Relaxed structures: Sc2TiSnN

In Sc2TiSnN, every Sn atom was replaced by Ge or Pt. Each began in the structure of Sc2TiSnN, and the atoms and the lattice relaxed within its symmetry.

Sc2TiGeN (P4/mmm), unstable to distortion according to a learned potential, relaxed in PBEsol:
{"group": "P4/mmm", "cell": {"a": 4.342, "c": 4.022}, "sites": [["Ge", "1c", 0.5, 0.5, 0], ["N", "1b", 0, 0, 0.5], ["Sc", "2e", 0, 0.5, 0.5], ["Ti", "1a", 0, 0, 0]]}

Sc2TiPtN (P4/mmm), unstable to distortion according to a learned potential, relaxed in PBEsol:
{"group": "P4/mmm", "cell": {"a": 4.346, "c": 3.992}, "sites": [["N", "1b", 0, 0, 0.5], ["Pt", "1c", 0.5, 0.5, 0], ["Sc", "2e", 0, 0.5, 0.5], ["Ti", "1a", 0, 0, 0]]}

Sc2TiGeN (P4/mmm), held on the lattice of Sc2TiSnN, spin-polarized, relaxed in r2SCAN:
{"group": "P4/mmm", "cell": {"a": 4.498, "c": 4.112}, "sites": [["Ge", "1c", 0.5, 0.5, 0], ["N", "1b", 0, 0, 0.5], ["Sc", "2e", 0, 0.5, 0.5], ["Ti", "1a", 0, 0, 0]]}

Sc2TiGeN (P4/mmm), held on the lattice of Sc2TiSnN, spin-polarized, relaxed in PBEsol:
{"group": "P4/mmm", "cell": {"a": 4.443, "c": 4.099}, "sites": [["Ge", "1c", 0.5, 0.5, 0], ["N", "1b", 0, 0, 0.5], ["Sc", "2e", 0, 0.5, 0.5], ["Ti", "1a", 0, 0, 0]]}
